Relaxed structures from a DFT study of Pd on Zr's site in ZrO2 (P42/nmc)

They can include metastable forms and reference structures, such as a clean host or a free molecule. Learned potentials proposed many of the starting structures, and made any amorphous part.

A periodic cell (40 O, 1 Pd and 19 Zr atoms, charge -4), relaxed in HSE06:
60
Lattice="3.6008 7.2017 -5.2272 3.6008 7.2017 5.2272 7.2017 -3.6008 -5.2272" pbc="T T T"
O 9.959 2.562 -8.162
O 8.249 4.551 -7.535
Zr 10.093 4.544 -6.551
Zr 6.47 4.463 -6.475
O 9.621 2.731 -5.647
O 9.695 6.331 -5.57
O 6.38 2.691 -5.521
O 6.301 6.281 -5.456
O 13.371 9.785 -5.545
O 4.457 4.457 -4.957
O 7.959 8.175 -4.951
O 8.068 0.852 -4.818
O 7.974 4.533 -4.831
O 11.139 8.198 -4.7
Zr 8.154 -1.06 -4.005
Zr 11.708 6.277 -3.987
Zr 4.585 2.705 -3.853
Zr 8.168 2.683 -3.912
Zr 8.164 6.393 -3.911
Zr 8.218 9.932 -3.868
Zr 11.78 9.887 -3.874
Zr 4.62 6.247 -3.844
O 2.696 2.951 -3.053
O 6.332 10.213 -3.102
O 6.403 -0.758 -2.888
O 10.029 2.7 -2.943
O 6.346 2.762 -2.894
O 6.392 6.113 -2.903
O 9.93 6.159 -2.898
O 9.997 10.137 -2.886
O 4.444 8.068 -2.563
O 8.361 8.153 -2.511
O 4.493 1.074 -2.287
O 4.549 4.521 -2.281
O 8.27 11.783 -2.338
O 8.115 1.241 -2.195
O 8.183 4.396 -2.244
O 11.665 8.16 -2.247
Zr 6.41 11.671 -1.456
Zr 10.003 4.378 -1.355
Zr 2.751 0.825 -1.268
Zr 6.351 0.996 -1.281
Zr 2.695 4.514 -1.304
Zr 6.381 4.602 -1.313
Zr 9.915 8.029 -1.248
O 5.396 10.193 -0.567
Pd 6.838 8.794 -0.527
O 2.481 2.655 -0.44
O 6.102 2.841 -0.29
O 10.041 6.166 -0.324
O 6.342 6.161 -0.046
O 0.892 0.737 0.177
O 8.209 4.471 0.321
O 4.261 4.562 0.317
O 4.171 8.015 0.345
O 8.544 7.996 0.435
Zr 8.185 6.222 1.341
Zr 4.701 6.295 1.331
O 6.459 6.336 2.455
O 4.63 8.084 2.833

A periodic cell (40 O, 1 Pd and 19 Zr atoms, charge +5, net moment 3 μB), relaxed in HSE06:
60
Lattice="3.6008 7.2017 -5.2272 3.6008 7.2017 5.2272 7.2017 -3.6008 -5.2272" pbc="T T T"
O 9.794 2.656 -7.998
O 8.058 4.478 -7.659
Zr 6.287 4.398 -6.633
Zr 9.783 4.483 -6.584
O 5.977 6.269 -5.678
O 6.293 2.8 -5.354
O 13.413 10.05 -5.373
O 10.124 2.847 -5.317
O 10.072 6.178 -5.269
O 8.074 4.55 -5.09
O 8.109 7.99 -5.032
O 8.162 1.001 -4.893
O 11.889 8.069 -4.905
Zr 4.28 6.278 -3.987
Zr 8.124 9.795 -3.989
Zr 8.051 -0.837 -3.933
Zr 8.099 2.81 -3.921
Zr 8.334 6.255 -3.904
Zr 11.638 9.978 -3.899
Zr 4.632 2.688 -3.794
Zr 11.668 6.536 -3.579
O 6.308 6.554 -3.496
O 6.292 9.621 -2.996
O 2.772 2.738 -2.845
O 9.862 9.922 -2.786
O 6.281 -0.953 -2.725
O 6.395 2.665 -2.722
O 9.807 2.684 -2.689
O 9.912 6.369 -2.62
O 4.624 4.638 -2.393
O 8.08 4.613 -2.435
O 4.374 7.905 -2.376
O 8.18 8.082 -2.394
O 7.996 11.708 -2.386
O 8.124 0.692 -2.281
O 4.528 0.887 -2.319
O 11.705 8.109 -2.218
Pd 6.272 7.907 -2.06
Zr 6.329 0.751 -1.252
Zr 2.68 1.019 -1.334
Zr 6.357 4.283 -1.263
Zr 2.819 4.603 -1.278
Zr 9.932 4.631 -1.248
Zr 6.215 11.903 -1.237
Zr 9.846 8.163 -1.142
O 6.294 6.442 -0.848
O 6.015 9.093 -0.531
O 2.794 2.775 -0.282
O 6.361 2.547 -0.145
O 9.9 6.355 -0.088
O 0.858 0.981 0.187
O 4.676 4.507 0.238
O 7.918 4.615 0.222
O 5.199 8.536 0.278
O 7.706 11.54 0.259
O 8.232 8.164 0.352
Zr 8.166 6.401 1.376
Zr 4.401 6.131 1.513
O 6.28 6.299 2.248
O 4.454 8.124 2.754

A periodic cell (40 O, 1 Pd and 19 Zr atoms, charge +6, net moment 2 μB), relaxed in DD-RSH-CAM:
60
Lattice="3.6008 7.2017 -5.2272 3.6008 7.2017 5.2272 7.2017 -3.6008 -5.2272" pbc="T T T"
O 9.794 2.651 -7.989
O 9.954 6.212 -7.929
O 8.078 4.519 -7.637
Zr 6.263 4.35 -6.605
Zr 9.828 4.468 -6.558
O 5.876 6.346 -5.783
O 6.17 2.67 -5.362
O 13.401 10.045 -5.382
O 10.082 2.833 -5.297
O 10.031 6.159 -5.268
O 7.956 4.527 -5.058
O 8.099 7.977 -5.121
O 8.2 1.011 -5.012
O 11.938 7.978 -4.98
Zr 4.274 6.387 -3.966
Zr 8.101 9.788 -4
Zr 8.081 -0.749 -3.935
Zr 8.131 2.776 -3.903
Zr 8.311 6.251 -3.892
Zr 11.673 9.883 -3.918
Zr 4.646 2.894 -3.748
Zr 11.702 6.398 -3.668
O 6.3 6.694 -3.557
O 6.262 9.619 -2.943
O 2.789 2.767 -2.819
O 9.888 9.943 -2.787
O 6.415 2.736 -2.735
O 9.845 2.742 -2.706
O 9.961 6.341 -2.658
O 4.631 0.889 -2.456
O 8.216 8.078 -2.454
O 8.129 0.829 -2.378
O 4.626 4.594 -2.392
O 8.084 4.661 -2.397
O 8.006 11.714 -2.407
O 11.722 8.108 -2.348
O 4.417 7.768 -2.239
Pd 6.316 7.879 -2.055
Zr 2.825 1.06 -1.437
Zr 6.357 0.719 -1.26
Zr 2.818 4.609 -1.262
Zr 9.974 8.177 -1.326
Zr 6.25 11.963 -1.274
Zr 6.375 4.233 -1.243
Zr 9.9 4.695 -1.199
O 6.408 6.361 -0.913
O 2.815 2.76 -0.257
O 6.312 8.777 -0.247
O 6.375 2.493 -0.135
O 9.669 6.566 -0.073
O 4.693 4.527 0.234
O 7.949 4.552 0.249
O 7.79 11.628 0.224
O 0.625 1.084 0.334
O 5.198 8.298 0.427
O 7.484 8.375 0.371
Zr 4.439 6.183 1.499
Zr 8.165 6.233 1.469
O 6.298 6.295 2.279
O 4.494 8.153 2.903

A periodic cell (40 O, 1 Pd and 19 Zr atoms, charge +4, net moment 2 μB), relaxed in DD-RSH-CAM:
60
Lattice="3.6008 7.2017 -5.2272 3.6008 7.2017 5.2272 7.2017 -3.6008 -5.2272" pbc="T T T"
O 9.94 2.92 -8.096
O 7.986 4.528 -7.688
Zr 6.169 4.527 -6.67
Zr 9.624 4.545 -6.504
O 6.179 6.296 -5.676
O 6.292 2.806 -5.561
O 13.592 9.984 -5.509
O 9.909 2.736 -5.438
O 9.838 6.366 -5.429
O 4.396 4.416 -5.081
O 8.083 4.586 -5.061
O 7.997 8.168 -5.057
O 8.03 1.055 -5.045
O 11.891 8.069 -4.977
O 4.733 8.161 -4.673
Zr 4.515 2.561 -4.075
Zr 4.409 6.142 -4.058
Zr 8.045 -0.641 -3.992
Zr 7.985 2.82 -4.009
Zr 8.104 6.419 -3.98
Zr 8.122 9.91 -3.989
Zr 11.719 9.95 -3.948
Zr 11.709 6.406 -3.799
O 6.15 6.863 -3.144
O 9.901 9.917 -2.95
O 2.756 2.677 -2.924
O 6.263 2.749 -2.86
O 9.706 2.837 -2.854
O 9.883 6.401 -2.859
O 6.215 9.756 -2.893
O 6.362 -1.077 -2.84
O 4.542 4.682 -2.451
O 7.918 4.753 -2.482
O 7.942 11.724 -2.483
O 4.494 0.785 -2.397
O 8.071 0.844 -2.405
O 8.157 8.204 -2.43
O 11.79 8.157 -2.408
Pd 6.381 8.203 -1.72
Zr 9.72 4.526 -1.452
Zr 6.271 0.834 -1.368
Zr 2.775 4.617 -1.363
Zr 2.715 0.993 -1.347
Zr 6.251 4.332 -1.331
Zr 9.96 8.127 -1.301
Zr 6.248 11.59 -1.247
O 4.544 8.178 -1.06
O 6.644 6.571 -0.627
O 6.551 9.685 -0.397
O 6.33 2.601 -0.279
O 2.714 2.866 -0.295
O 10.208 6.15 -0.297
O 8.037 4.519 0.127
O 4.679 4.598 0.17
O 8.595 7.99 0.333
O 4.541 8.123 0.344
Zr 8.117 6.267 1.315
Zr 4.29 6.248 1.413
O 6.227 6.277 2.064
O 4.45 8.106 2.915

A periodic cell (40 O, 1 Pd and 19 Zr atoms, charge +3, net moment 1 μB), relaxed in DD-RSH-CAM:
60
Lattice="3.6008 7.2017 -5.2272 3.6008 7.2017 5.2272 7.2017 -3.6008 -5.2272" pbc="T T T"
O 9.933 2.933 -8.144
O 7.957 4.515 -7.713
Zr 6.17 4.55 -6.659
Zr 9.608 4.587 -6.544
O 6.311 2.802 -5.588
O 6.15 6.306 -5.622
O 13.654 9.965 -5.563
O 9.884 2.75 -5.513
O 9.806 6.413 -5.488
O 4.405 4.391 -5.066
O 8.08 4.612 -5.085
O 8.033 1.056 -5.033
O 11.906 8.087 -4.976
O 7.986 8.178 -5.042
O 4.718 8.159 -4.631
Zr 4.548 2.547 -4.05
Zr 8.03 -0.634 -3.976
Zr 8.015 2.848 -4.024
Zr 4.421 6.119 -4.039
Zr 8.117 6.425 -3.97
Zr 8.086 9.909 -3.972
Zr 11.7 9.956 -3.961
Zr 11.742 6.423 -3.798
O 6.173 6.747 -3.054
O 9.882 9.873 -2.969
O 6.336 -1.065 -2.886
O 2.777 2.712 -2.914
O 6.284 2.733 -2.91
O 9.781 2.863 -2.943
O 9.899 6.398 -2.898
O 6.206 9.714 -2.871
O 7.972 4.698 -2.502
O 7.953 11.698 -2.473
O 4.482 0.828 -2.406
O 8.094 0.853 -2.388
O 4.54 4.687 -2.422
O 8.142 8.136 -2.393
O 11.79 8.155 -2.406
Pd 6.373 8.118 -1.649
Zr 9.771 4.501 -1.475
Zr 6.267 0.921 -1.378
Zr 2.717 0.985 -1.345
Zr 6.286 4.534 -1.294
Zr 2.768 4.594 -1.349
Zr 9.958 8.109 -1.308
Zr 6.268 11.544 -1.248
O 4.523 8.165 -1.049
O 6.538 6.49 -0.48
O 6.519 9.656 -0.354
O 6.338 2.682 -0.312
O 2.679 2.835 -0.289
O 10.248 6.147 -0.338
O 8.098 4.507 0.125
O 4.596 4.563 0.193
O 8.609 7.991 0.334
O 4.437 8.16 0.343
Zr 8.034 6.277 1.236
Zr 4.362 6.259 1.329
O 6.217 6.278 2.186
O 4.489 8.159 2.913

A periodic cell (40 O, 1 Pd and 19 Zr atoms, charge +2), relaxed in DD-RSH-CAM:
60
Lattice="3.6008 7.2017 -5.2272 3.6008 7.2017 5.2272 7.2017 -3.6008 -5.2272" pbc="T T T"
O 9.971 2.966 -8.153
O 7.953 4.496 -7.664
Zr 6.16 4.532 -6.661
Zr 9.605 4.573 -6.523
O 6.345 2.82 -5.583
O 6.208 6.279 -5.594
O 13.527 9.903 -5.555
O 9.875 2.722 -5.508
O 9.807 6.409 -5.513
O 4.413 4.452 -5.084
O 8.036 0.995 -5.033
O 8.132 4.581 -5.008
O 11.837 8.085 -5.003
O 7.996 8.161 -4.992
Zr 8.015 -0.785 -4.077
Zr 4.458 6.231 -4.093
Zr 4.536 2.648 -4.023
Zr 8.055 2.77 -3.992
Zr 8.091 9.91 -3.973
Zr 11.72 9.964 -3.961
Zr 8.153 6.399 -3.941
Zr 11.743 6.434 -3.833
O 6.217 6.64 -2.964
O 9.88 9.879 -2.983
O 6.344 -1.118 -2.927
O 2.763 2.736 -2.925
O 6.303 2.753 -2.921
O 9.822 2.769 -2.906
O 9.934 6.452 -2.924
O 6.191 9.672 -2.909
O 7.96 11.662 -2.481
O 4.479 0.82 -2.354
O 8.075 0.84 -2.417
O 4.552 4.659 -2.44
O 8.068 4.674 -2.424
O 8.147 8.148 -2.361
O 11.81 8.193 -2.416
Pd 6.372 8.123 -1.644
Zr 6.281 0.94 -1.375
Zr 9.86 4.496 -1.359
Zr 2.789 4.589 -1.377
Zr 2.672 0.955 -1.286
Zr 6.321 4.587 -1.322
Zr 9.952 8.149 -1.302
Zr 6.228 11.587 -1.298
O 4.52 8.146 -1.064
O 10.049 6.268 -0.37
O 6.533 6.519 -0.432
O 6.491 9.699 -0.38
O 6.338 2.705 -0.332
O 2.696 2.826 -0.31
O 8.087 4.53 0.191
O 4.606 4.569 0.186
O 4.423 8.155 0.331
O 0.977 0.923 0.366
O 8.553 8.089 0.369
Zr 8.056 6.337 1.242
Zr 4.386 6.25 1.324
O 6.214 6.273 2.217
O 4.48 8.159 2.872

A periodic cell (40 O, 1 Pd and 19 Zr atoms, charge +1, net moment 1 μB), relaxed in DD-RSH-CAM:
60
Lattice="3.6008 7.2017 -5.2272 3.6008 7.2017 5.2272 7.2017 -3.6008 -5.2272" pbc="T T T"
O 9.954 2.812 -8.124
O 8.098 4.489 -7.555
Zr 9.985 4.475 -6.572
Zr 6.329 4.492 -6.504
O 6.308 6.316 -5.558
O 6.209 2.68 -5.503
O 10.011 2.707 -5.504
O 13.465 9.938 -5.521
O 9.986 6.224 -5.449
O 8.103 0.927 -4.968
O 4.44 4.527 -4.99
O 8.11 4.456 -4.966
O 8.15 8.063 -4.869
O 11.743 8.083 -4.925
Zr 8.174 -0.854 -3.914
Zr 8.113 2.692 -3.89
Zr 4.488 2.773 -3.931
Zr 8.058 6.232 -3.921
Zr 4.535 6.299 -3.941
Zr 11.656 6.336 -3.86
Zr 8.097 9.895 -3.941
Zr 11.717 9.898 -3.935
O 6.294 5.927 -3.031
O 6.335 10.268 -3.03
O 6.39 -1.056 -2.852
O 2.692 2.609 -2.942
O 9.932 2.59 -2.924
O 6.295 2.801 -2.923
O 9.838 6.451 -2.853
O 9.878 9.78 -2.893
O 4.42 4.417 -2.361
O 8.21 11.777 -2.362
O 4.594 0.85 -2.301
O 8.038 0.953 -2.325
O 8.193 4.439 -2.33
O 11.737 8.103 -2.326
O 4.788 8.097 -2.204
O 7.838 8.103 -2.184
Zr 2.712 0.894 -1.399
Zr 6.299 4.417 -1.433
Zr 6.334 11.777 -1.433
Zr 2.703 4.494 -1.275
Zr 9.869 8.114 -1.337
Zr 6.331 0.845 -1.209
Zr 9.899 4.545 -1.212
Pd 6.318 8.098 -0.931
O 6.257 6.27 -0.359
O 6.349 9.924 -0.354
O 2.717 2.671 -0.329
O 6.352 2.656 -0.292
O 9.833 6.363 -0.221
O 4.574 4.464 0.237
O 0.872 0.926 0.35
O 8.07 4.511 0.298
O 4.712 8.107 0.323
O 7.895 8.085 0.335
Zr 4.539 6.221 1.293
Zr 8.175 6.254 1.372
O 6.334 6.386 2.282
O 4.432 8.143 2.923

A periodic cell (40 O, 1 Pd and 19 Zr atoms), relaxed in DD-RSH-CAM:
60
Lattice="3.6008 7.2017 -5.2272 3.6008 7.2017 5.2272 7.2017 -3.6008 -5.2272" pbc="T T T"
O 9.942 2.799 -8.132
O 8.108 4.497 -7.545
Zr 10.02 4.481 -6.597
Zr 6.336 4.499 -6.496
O 6.318 6.335 -5.562
O 6.199 2.666 -5.522
O 10.018 2.721 -5.523
O 10.007 6.219 -5.473
O 13.482 9.92 -5.526
O 8.132 0.925 -4.952
O 4.509 4.555 -4.976
O 8.079 4.46 -4.948
O 8.167 8.056 -4.865
O 11.701 8.102 -4.911
Zr 8.172 -0.854 -3.903
Zr 8.114 2.692 -3.884
Zr 4.486 2.795 -3.948
Zr 8.062 6.238 -3.903
Zr 4.535 6.323 -3.921
Zr 11.673 6.347 -3.876
Zr 8.099 9.865 -3.914
Zr 11.719 9.898 -3.927
O 6.297 5.942 -3.041
O 6.333 10.255 -3.041
O 6.375 -1.028 -2.874
O 2.695 2.633 -2.947
O 9.94 2.627 -2.945
O 6.289 2.763 -2.944
O 9.858 6.421 -2.874
O 9.894 9.801 -2.899
O 4.419 4.421 -2.358
O 8.211 11.772 -2.358
O 4.58 0.842 -2.282
O 8.048 0.956 -2.316
O 8.183 4.438 -2.318
O 11.728 8.1 -2.319
O 4.747 8.095 -2.193
O 7.886 8.109 -2.18
Zr 2.713 0.893 -1.406
Zr 6.289 4.444 -1.413
Zr 9.826 8.109 -1.368
Zr 6.343 11.749 -1.414
Zr 2.697 4.485 -1.266
Zr 6.328 0.862 -1.219
Zr 9.903 4.529 -1.222
Pd 6.312 8.099 -0.875
O 6.252 6.191 -0.407
O 6.355 10.003 -0.401
O 2.699 2.651 -0.332
O 6.334 2.673 -0.296
O 9.812 6.37 -0.246
O 4.503 4.432 0.253
O 8.113 4.492 0.313
O 0.851 0.932 0.356
O 4.749 8.101 0.361
O 7.855 8.09 0.376
Zr 4.543 6.192 1.275
Zr 8.16 6.245 1.355
O 6.331 6.361 2.277
O 4.448 8.149 2.941

A periodic cell (40 O, 1 Pd and 19 Zr atoms, charge -1, net moment 1 μB), relaxed in DD-RSH-CAM:
60
Lattice="3.6008 7.2017 -5.2272 3.6008 7.2017 5.2272 7.2017 -3.6008 -5.2272" pbc="T T T"
O 9.944 2.769 -8.11
O 8.142 4.537 -7.523
Zr 6.372 4.484 -6.495
Zr 10.049 4.497 -6.535
O 6.318 6.328 -5.572
O 6.229 2.658 -5.537
O 9.918 2.694 -5.519
O 9.918 6.294 -5.504
O 13.488 9.894 -5.507
O 4.519 4.527 -4.955
O 8.112 8.092 -4.976
O 8.143 0.904 -4.914
O 8.072 4.479 -4.916
O 11.652 8.118 -4.893
Zr 8.199 -0.876 -3.892
Zr 8.139 2.699 -3.893
Zr 4.496 2.752 -3.95
Zr 4.536 6.307 -3.902
Zr 8.088 6.309 -3.922
Zr 11.677 6.327 -3.897
Zr 8.132 9.849 -3.918
Zr 11.746 9.911 -3.911
O 2.695 2.602 -2.959
O 6.318 5.974 -3.038
O 6.366 10.215 -3.016
O 6.391 -0.979 -2.877
O 9.941 2.64 -2.915
O 6.297 2.741 -2.945
O 9.889 6.313 -2.883
O 9.935 9.898 -2.905
O 8.08 8.102 -2.402
O 4.584 0.87 -2.35
O 8.083 0.957 -2.298
O 4.424 4.405 -2.342
O 8.169 4.412 -2.287
O 11.716 8.084 -2.309
O 8.218 11.803 -2.323
O 4.701 8.092 -2.192
Zr 2.753 0.885 -1.394
Zr 6.287 4.469 -1.409
Zr 9.819 8.094 -1.39
Zr 6.367 11.729 -1.392
Zr 6.332 0.903 -1.262
Zr 2.682 4.484 -1.247
Zr 9.921 4.507 -1.24
Pd 6.301 8.09 -0.867
O 6.178 6.19 -0.386
O 6.298 10.002 -0.351
O 2.657 2.646 -0.334
O 6.304 2.702 -0.301
O 9.831 6.349 -0.273
O 4.451 4.443 0.281
O 8.129 4.501 0.329
O 7.95 8.081 0.29
O 0.84 0.909 0.389
O 4.408 8.099 0.404
Zr 4.536 6.218 1.29
Zr 8.198 6.263 1.351
O 6.353 6.385 2.249
O 4.491 8.101 2.99

A periodic cell (40 O, 1 Pd and 19 Zr atoms, charge -2), relaxed in DD-RSH-CAM:
60
Lattice="3.6008 7.2017 -5.2272 3.6008 7.2017 5.2272 7.2017 -3.6008 -5.2272" pbc="T T T"
O 9.834 2.424 -8.207
O 8.121 4.487 -7.537
Zr 6.299 4.522 -6.472
Zr 9.823 4.587 -6.478
O 6.414 2.703 -5.556
O 9.874 2.757 -5.571
O 6.365 6.353 -5.497
O 9.849 6.377 -5.517
O 13.593 9.858 -5.543
O 8.08 8.168 -5.021
O 8.191 0.919 -4.894
O 4.711 4.5 -4.882
O 8.111 4.546 -4.903
O 11.646 8.117 -4.926
Zr 8.034 -0.894 -4.02
Zr 4.474 2.684 -3.902
Zr 8.111 2.738 -3.907
Zr 4.501 6.282 -3.889
Zr 8.043 6.414 -3.915
Zr 8.094 9.867 -3.892
Zr 11.679 9.918 -3.926
Zr 11.649 6.367 -3.833
O 6.304 -0.845 -2.912
O 6.3 2.632 -2.933
O 2.664 2.688 -2.874
O 9.946 2.707 -2.948
O 6.307 6.076 -2.943
O 9.857 6.114 -2.93
O 6.23 9.879 -2.907
O 9.904 9.998 -2.916
O 8.233 8.094 -2.53
O 4.274 7.857 -2.425
O 4.469 0.926 -2.338
O 8.114 0.976 -2.3
O 4.475 4.414 -2.258
O 11.592 7.991 -2.294
O 8.108 11.703 -2.291
O 8.099 4.348 -2.25
Zr 2.685 0.927 -1.303
Zr 6.291 0.978 -1.346
Zr 2.644 4.524 -1.288
Zr 9.916 4.477 -1.332
Zr 6.285 4.582 -1.324
Zr 9.77 8.122 -1.3
Pd 5.526 8.848 -1.309
Zr 6.305 11.75 -1.339
O 2.636 2.69 -0.285
O 6.299 2.762 -0.284
O 10.017 6.296 -0.345
O 6.509 10.083 -0.178
O 6.323 6.118 -0.076
O 0.921 0.87 0.267
O 4.34 4.492 0.346
O 8.308 4.49 0.335
O 8.319 8.087 0.347
O 4.508 8.167 0.297
Zr 4.588 6.29 1.283
Zr 8.049 6.321 1.283
O 6.316 6.295 2.409
O 4.522 8.073 2.884

A periodic cell (40 O, 1 Pd and 19 Zr atoms, charge -3, net moment 1 μB), relaxed in DD-RSH-CAM:
60
Lattice="3.6008 7.2017 -5.2272 3.6008 7.2017 5.2272 7.2017 -3.6008 -5.2272" pbc="T T T"
O 9.83 2.227 -8.324
O 8.183 4.455 -7.539
Zr 6.356 4.523 -6.462
Zr 9.87 4.612 -6.418
O 9.705 2.723 -5.666
O 6.514 2.684 -5.609
O 13.669 9.847 -5.593
O 6.382 6.364 -5.48
O 9.837 6.424 -5.49
O 11.586 8.149 -4.956
O 8.072 8.189 -5.006
O 8.149 0.86 -4.906
O 4.827 4.468 -4.857
O 8.107 4.579 -4.884
Zr 8.071 -0.901 -3.964
Zr 8.103 2.719 -3.955
Zr 4.424 2.71 -3.857
Zr 4.492 6.285 -3.931
Zr 8.041 6.44 -3.903
Zr 11.635 6.376 -3.897
Zr 8.095 9.925 -3.935
Zr 11.665 9.917 -3.911
O 6.3 2.615 -2.968
O 9.933 2.701 -3.004
O 6.288 10.06 -2.971
O 6.323 -0.802 -2.882
O 6.295 6.09 -2.925
O 9.857 6.098 -2.917
O 9.895 10.038 -2.936
O 2.608 2.641 -2.849
O 4.141 7.773 -2.485
O 8.23 8.109 -2.519
O 4.472 0.959 -2.326
O 8.111 1.002 -2.31
O 11.55 7.967 -2.32
O 8.146 11.772 -2.264
O 8.081 4.333 -2.238
O 4.471 4.351 -2.243
Zr 6.299 1.012 -1.358
Zr 6.303 11.702 -1.37
Zr 2.696 0.938 -1.279
Zr 2.605 4.514 -1.325
Zr 9.896 4.461 -1.349
Zr 6.268 4.622 -1.316
Zr 9.766 8.097 -1.283
Pd 5.623 8.697 -1.313
O 2.682 2.708 -0.294
O 6.276 2.797 -0.301
O 9.959 6.269 -0.314
O 6.358 6.158 -0.06
O 6.453 10.177 -0.071
O 0.98 0.904 0.284
O 8.318 4.467 0.337
O 4.362 4.556 0.336
O 4.302 8.104 0.403
O 8.324 8.12 0.358
Zr 8.109 6.325 1.271
Zr 4.632 6.302 1.375
O 6.394 6.289 2.431
O 4.529 7.988 2.942

A periodic cell (40 O, 1 Pd and 19 Zr atoms, charge -4), relaxed in DD-RSH-CAM:
60
Lattice="3.6008 7.2017 -5.2272 3.6008 7.2017 5.2272 7.2017 -3.6008 -5.2272" pbc="T T T"
O 9.952 2.532 -8.176
O 8.263 4.561 -7.523
Zr 6.47 4.463 -6.483
Zr 10.089 4.548 -6.529
O 9.625 2.733 -5.654
O 9.706 6.34 -5.567
O 13.396 9.787 -5.552
O 6.382 2.687 -5.544
O 6.302 6.272 -5.467
O 4.471 4.453 -4.942
O 7.941 8.169 -4.94
O 8.065 0.853 -4.813
O 7.987 4.534 -4.832
O 11.12 8.213 -4.694
Zr 8.159 -1.063 -4.002
Zr 11.699 6.291 -3.988
Zr 8.165 2.684 -3.915
Zr 8.162 6.391 -3.908
Zr 8.215 9.935 -3.874
Zr 11.778 9.883 -3.87
Zr 4.571 2.694 -3.85
Zr 4.616 6.242 -3.849
O 6.332 10.202 -3.102
O 10.02 2.702 -2.954
O 2.683 2.94 -3.046
O 6.401 -0.749 -2.895
O 6.342 2.77 -2.918
O 6.389 6.122 -2.909
O 9.927 6.133 -2.905
O 9.999 10.198 -2.926
O 4.418 8.06 -2.562
O 8.401 8.162 -2.517
O 4.494 1.088 -2.268
O 4.545 4.52 -2.275
O 8.261 11.809 -2.325
O 8.113 1.246 -2.192
O 8.18 4.391 -2.236
O 11.65 8.159 -2.239
Zr 6.402 11.686 -1.47
Zr 10.001 4.377 -1.362
Zr 2.749 0.82 -1.262
Zr 6.351 0.999 -1.289
Zr 2.692 4.517 -1.305
Zr 6.376 4.595 -1.335
Zr 9.917 8.014 -1.219
Pd 6.842 8.792 -0.527
O 5.43 10.226 -0.54
O 2.473 2.658 -0.447
O 6.073 2.842 -0.32
O 10.059 6.156 -0.323
O 6.339 6.127 -0.041
O 0.909 0.737 0.18
O 8.233 4.457 0.333
O 4.237 4.562 0.334
O 4.194 8.023 0.351
O 8.539 7.978 0.445
Zr 8.188 6.205 1.344
Zr 4.704 6.297 1.335
O 6.47 6.346 2.448
O 4.625 8.068 2.84

A periodic cell (40 O, 1 Pd and 19 Zr atoms, charge +5, net moment 3 μB), relaxed in DD-RSH-CAM:
60
Lattice="3.6008 7.2017 -5.2272 3.6008 7.2017 5.2272 7.2017 -3.6008 -5.2272" pbc="T T T"
O 9.79 2.659 -8.023
O 8.049 4.496 -7.647
Zr 6.257 4.481 -6.622
Zr 9.789 4.454 -6.603
O 5.951 6.234 -5.667
O 6.283 2.841 -5.36
O 13.422 10.055 -5.391
O 10.137 2.817 -5.336
O 10.08 6.176 -5.289
O 8.127 4.528 -5.078
O 8.074 7.955 -4.979
O 8.14 1.004 -4.878
O 11.892 8.079 -4.889
Zr 4.264 6.262 -4.029
Zr 8.133 9.783 -3.985
Zr 8.045 -0.83 -3.942
Zr 8.083 2.805 -3.933
Zr 8.399 6.216 -3.931
Zr 11.621 9.985 -3.885
Zr 4.631 2.694 -3.797
Zr 11.7 6.555 -3.562
O 6.335 6.605 -3.4
O 6.285 9.625 -3.014
O 2.794 2.785 -2.855
O 9.864 9.927 -2.802
O 6.293 -0.968 -2.742
O 6.391 2.664 -2.718
O 9.776 2.701 -2.695
O 9.926 6.366 -2.638
O 4.661 4.675 -2.414
O 8.047 4.658 -2.435
O 4.386 7.888 -2.359
O 8.186 8.118 -2.355
O 7.973 11.714 -2.4
O 8.114 0.679 -2.266
O 4.515 0.844 -2.285
O 11.711 8.107 -2.194
Pd 6.28 7.964 -2.053
Zr 6.324 0.73 -1.261
Zr 2.657 0.909 -1.295
Zr 2.838 4.564 -1.289
Zr 9.933 4.638 -1.259
Zr 6.352 4.256 -1.239
Zr 6.201 11.912 -1.238
Zr 9.841 8.196 -1.134
O 6.302 6.442 -0.856
O 6.032 9.148 -0.55
O 2.781 2.748 -0.301
O 6.334 2.517 -0.147
O 9.904 6.348 -0.108
O 0.861 0.968 0.21
O 4.669 4.486 0.223
O 7.911 4.598 0.224
O 5.241 8.594 0.258
O 7.678 11.536 0.258
O 8.267 8.169 0.382
Zr 8.17 6.392 1.383
Zr 4.38 6.113 1.508
O 6.27 6.295 2.163
O 4.458 8.119 2.764

A periodic cell (40 O and 20 Zr atoms), relaxed in DD-RSH-CAM:
60
Lattice="3.6008 7.2017 -5.2272 3.6008 7.2017 5.2272 7.2017 -3.6008 -5.2272" pbc="T T T"
O 9.905 2.697 -8.119
O 8.102 4.484 -7.522
Zr 6.301 4.498 -6.521
Zr 9.908 4.487 -6.519
O 6.275 2.702 -5.508
O 9.893 2.688 -5.504
O 6.266 6.293 -5.5
O 9.912 6.286 -5.506
O 13.492 9.903 -5.509
O 8.072 0.896 -4.91
O 4.457 4.494 -4.906
O 8.093 4.499 -4.912
O 8.079 8.081 -4.909
O 11.706 8.092 -4.907
Zr 8.108 -0.897 -3.891
Zr 4.506 2.697 -3.899
Zr 8.107 2.699 -3.905
Zr 4.502 6.308 -3.908
Zr 8.109 6.287 -3.884
Zr 11.714 6.279 -3.912
Zr 8.107 9.884 -3.908
Zr 11.707 9.89 -3.898
O 6.3 -0.915 -2.894
O 2.703 2.685 -2.887
O 6.308 2.707 -2.891
O 9.901 2.692 -2.893
O 6.299 6.291 -2.893
O 9.913 6.291 -2.896
O 6.309 9.893 -2.894
O 9.901 9.888 -2.897
O 4.509 0.891 -2.297
O 8.106 0.879 -2.295
O 4.505 4.487 -2.296
O 8.106 4.501 -2.295
O 4.504 8.093 -2.302
O 8.106 8.086 -2.3
O 11.71 8.101 -2.293
O 8.101 11.706 -2.298
Zr 2.71 0.9 -1.288
Zr 6.31 0.876 -1.288
Zr 2.711 4.493 -1.293
Zr 6.305 4.485 -1.284
Zr 9.911 4.506 -1.286
Zr 6.307 8.086 -1.287
Zr 9.91 8.103 -1.288
Zr 6.31 11.697 -1.274
O 2.695 2.7 -0.275
O 6.286 2.68 -0.285
O 6.307 6.289 -0.279
O 9.867 6.3 -0.281
O 6.277 9.889 -0.283
O 0.881 0.907 0.313
O 4.506 4.495 0.319
O 8.08 4.486 0.321
O 4.495 8.078 0.313
O 8.086 8.102 0.317
Zr 4.507 6.287 1.334
Zr 8.105 6.296 1.312
O 6.309 6.294 2.34
O 4.506 8.093 2.931
